Crystal record: KNiInF6 (Imma)

The starting structure is that of CsCuTlF6 (Imma), with Cu replaced by Ni, Cs replaced by K, and Tl replaced by In.

VASP relaxed the atoms and the lattice in PBE+U, with PBE PAW potentials (F, K_sv, Ni_pv, In_d), a 520 eV cutoff, Gaussian smearing of 0.05 eV, U = 6.2 eV on Ni d and 4×4×4 k-points along the computed cell's own vectors. r2SCAN was run once at that geometry, with no U, from the same starting spins. The spins are collinear and spin–orbit coupling is left out, so no moment has an orbital part. An atom's moment is the part within a sphere round it, so the atoms' moments needn't add up to the cell's. In a test, such moments on V to Ni lay typically 0.2 to 0.4 μB from measured ordered moments. In a test, a search of spin orders like the one below ended with antiparallel spins for three in four known antiferromagnets, and with parallel ones for seven in eight ferromagnets.

Computing times, on virtual CPUs of a shared Intel Xeon server
Method | k-points | Work | Runs | Total CPU time
PBE+U (VASP) | 4×4×4 | 1 cell of 18 atoms, relaxed | 5 | 3.8 h
r2SCAN (VASP) | 4×4×4 | 1 cell of 18 atoms, fixed geometry | 1 | 2 h
A total includes any relaxation, mostly from another method's geometry, and further runs for band edges, spin states, other properties or references, whose cells and meshes can differ.

A machine-learned potential finds that the relaxed structure, once disturbed, distorts and gains about 15 meV per atom or more. The PBE+U formation energy is against the pure elements, each relaxed by the same method but with no U on Ni. It includes the fitted corrections of Wang et al. (2021) that the Materials Project uses: −0.462 eV for each F and −2.541 eV for each Ni. In a test on known compounds, such values lay typically 0.05 eV per atom from measured enthalpies, and over 0.18 in one case of ten. It doesn't show whether the crystal is stable against other compounds.

The crystal is orthorhombic (Imma). Its 18-atom cell in POSCAR format:
KNiInF6
1.0
-3.7199 3.9082 5.3725
3.7199 -3.9082 5.3725
3.7199 3.9082 -5.3725
F K Ni In
12 2 2 2
Direct
0.3312 0.0812 0.25
0.9427 0.6927 0.25
0.3175 0.6692 0.2233
0.9458 0.0942 0.2767
0.3175 0.0942 0.6483
0.9458 0.6692 0.8517
0.6688 0.9188 0.75
0.0573 0.3073 0.75
0.6825 0.3308 0.7767
0.0542 0.9058 0.7233
0.6825 0.9058 0.3517
0.0542 0.3308 0.1483
0.3041 0.5541 0.75
0.6959 0.4459 0.25
0 0 0.5
0 0.5 0
0 0 0
0.5 0 0.5

Spin moments in μB, in the same order of atoms:
PBE+U: 0.00 0.00 −0.02 0.02 0.02 −0.02 0.00 0.00 −0.02 0.02 0.02 −0.02 0.00 0.00 1.84 −1.84 0.00 0.00
r2SCAN: 0.00 0.00 −0.03 0.03 0.03 −0.03 0.00 0.00 −0.03 0.03 0.03 −0.03 0.00 0.00 1.76 −1.76 0.00 0.00

Property | Method and value
Net spin moment of the 18-atom cell | PBE+U gives 0.00 μB, r2SCAN gives 0.00 μB
Formation energy | PBE+U gives −2.734 eV/atom
Volume | PBE+U gives 17.36 Å³ per atom

In PBE+U the state given has antiparallel spins that cancel, and a gap at the computed k-points. Its spins started with sizes of 3 μB on Ni. The crystal was first relaxed from a start with parallel spins, and one other pattern of signs was then tried at that geometry. That lay 9 meV per atom of Ni below the first state, so it was relaxed in its turn and is the one given. The first had parallel spins, with a net moment of 4.00 μB for this cell. So small a difference leaves the true order open. The relaxation kept the symmetry of the atoms and their starting spins. Any distortions of under 0.02 Å were then averaged out.